Computed properties of Y2SSe2 (Immm)

Y2SSe2 was derived from Sc2SSe2 (Immm) by replacing Sc by Y.

How was it computed?
The geometry is from r2SCAN (VASP, 450 eV cutoff) under symmetry constraints. Single-point runs followed with the hybrid HSE06 (VASP).

Computing times, on virtual CPUs of a shared AMD EPYC server
Method | k-points | One run
r2SCAN (VASP) | 7×7×7 | not given
TASK (GPAW) | 7×7×7 | 6.3 min on 2 CPUs
SCAN (GPAW) | 7×7×7 | 7.5 min on 2 CPUs
HSE06 (VASP) | 4×4×4 | not given
M06-SX (VASP) | 4×4×4 | not given
One run is the wall time to compute the 5-atom cell from scratch, at fixed geometry with those k-points, plus any analysis of its bands, orbitals and charges, which differs between methods.

The formation energy's elemental references include the S8 molecule. For the thermal conductivity, force constants were fitted to randomly displaced supercells, with k-meshes of their own, for the phonons' Boltzmann equation with three-phonon, four-phonon and isotope scattering. The crystal is perfect, ordered and at its 0 K volume, and conduction and scattering by electrons are left out. With r2SCAN or PBEsol, half of about 90 measured crystals came within a fifth and nine in ten within a factor of 2, not counting the softest and most anharmonic, for which no value is given. Where no program gave Born charges under r2SCAN, PBEsol's were used, which in eleven tests changed a value by up to 4%. A random alloy can conduct several times less than an ordered one, and tens of times less if its masses differ widely. A learned potential lacks long-range dipole forces, and is typically 10 to 25% from DFT.

Where are the atoms?
The crystal is orthorhombic (Immm). Its primitive cell in extended XYZ format, in Å:
5
Lattice="-3.9865 0 0 0 5.6716 0 1.9932 -2.8358 -6.1705" pbc="T T T"
S -1.993 0 0
Y -1.993 2.836 -4.246
Y 0 0 -1.924
Se 0 2.836 -2.225
Se -1.993 0 -3.945

What does the calculation predict?
Band gap (eV): r2SCAN gives 1.49, HSE06 gives 1.94
Formation energy (eV/atom): r2SCAN gives −2.259
Volume per atom (Å³): r2SCAN gives 27.90
Mean lattice thermal conductivity at 300 K (W/(m K)): r2SCAN gives 7.77

In r2SCAN the gap is indirect; the valence edge is mainly Se p; the conduction edge is mainly Y d. PBEsol in the program VASP disagrees on the band gap, giving 0.89 eV. Local-orbital PBEsol in the program SIESTA disagrees on the band gap, giving 0.97 eV.

What is known of its stability?
At 0 K, r2SCAN finds no imaginary vibration at the zone centre.